Relaxed structures: PbSe

One point defect at a time was put into PbSe: Se vacancy; Pb vacancy; F interstitial. The perfect cell has 32 atoms. Its lattice was held, and the atoms relaxed.

A neutral F interstitial in PbSe (Fm-3m), 32-atom cell, relaxed in PBE (GPAW):
{"group": "I-43m", "cell": {"a": 12.425}, "sites": [["F", "2a", 0, 0, 0], ["Pb", "8c", 0.1186, 0.1186, 0.8814], ["Pb", "24g", 0.1219, 0.372, 0.628], ["Se", "8c", 0.1378, 0.1378, 0.1378], ["Se", "24g", 0.1221, 0.1221, 0.6302]]}
